Crystal record: Ca4PCl5 (C2/m)

This crystal was modelled from Ca4PBr5 (C2/m) by replacing Br by Cl.

Method
PBEsol: plane-wave DFT, gave the structure
HSE06: hybrid DFT, relaxed for itself
PET-OMat-S: machine-learned potential, relaxed for itself
r2SCAN: meta-GGA DFT, relaxed for itself

Computing times, on virtual CPUs of a shared AMD EPYC server
Method | k-points | One run
PBEsol | 7×4×7 | 68 s on 1 CPU
r2SCAN | 7×4×7 | 58 s on 1 CPU
DD-RSH-CAM | 4×2×4 | 2.2 min on 1 CPU
HSE06 | 4×2×4 | 44 s on 2 CPUs
PET-OMat-S | n/a | under 1 s on 1 CPU
One run is the wall time to compute the 10-atom cell from scratch, at fixed geometry with those k-points, plus any analysis of its bands, orbitals and charges, which differs between methods. One run of DD-RSH-CAM leaves out the run for its permittivity. Semilocal runs correct the energies, forces and stresses of HSE06 for a coarse k-mesh, and a single run's time leaves them out.

The formation energy's elemental references include orthorhombic P. The HSE06 k-mesh is coarse, which can put its gap about 0.05 eV off.

Structure
{"space_group": "C2/m (No. 12)", "abc_angstrom": [17.336, 4.058, 7.919], "angles": [90, 106.19, 90], "sites": [["P", "2a", 0, 0, 0], ["Ca", "4i", 0.1667, 0, 0.1159], ["Ca", "4i", 0.5009, 0, 0.243], ["Cl", "2c", 0, 0, 0.5], ["Cl", "4i", 0.3304, 0, 0.1293], ["Cl", "4i", 0.3333, 0, 0.6589]]}

Stability
At 0 K, PBEsol finds no imaginary vibration at the zone centre.

Properties
Property | PBEsol | HSE06 | PET-OMat-S | r2SCAN
Band gap (eV) | 1.81 | 2.90 | n/a | 2.27
Formation energy (eV/atom) | −2.189 | −2.283 | −2.268 | −2.436
Volume per atom (Å³) | 26.75 | 28.04 | 28.31 | 27.50
Mean static permittivity | 7.7 | n/a | n/a | 7.1
Bulk modulus (GPa) | 23 | 22 | 22 | 25
Harmonic-mean electron mass (m_e) | 0.539 | n/a | n/a | 0.567
Mean electronic permittivity | 3.65 | n/a | n/a | 3.31
Shear modulus (GPa) | 14 | 14 | 13 | 15
Debye temperature from elasticity (K) | 272 | 272 | 271 | 287

In PBEsol the gap is nearly direct; the valence edge is mainly P p; the conduction edge is mainly Ca d. The hybrid DD-RSH-CAM in a DFT program disagrees on the band gap, giving 3.99 eV.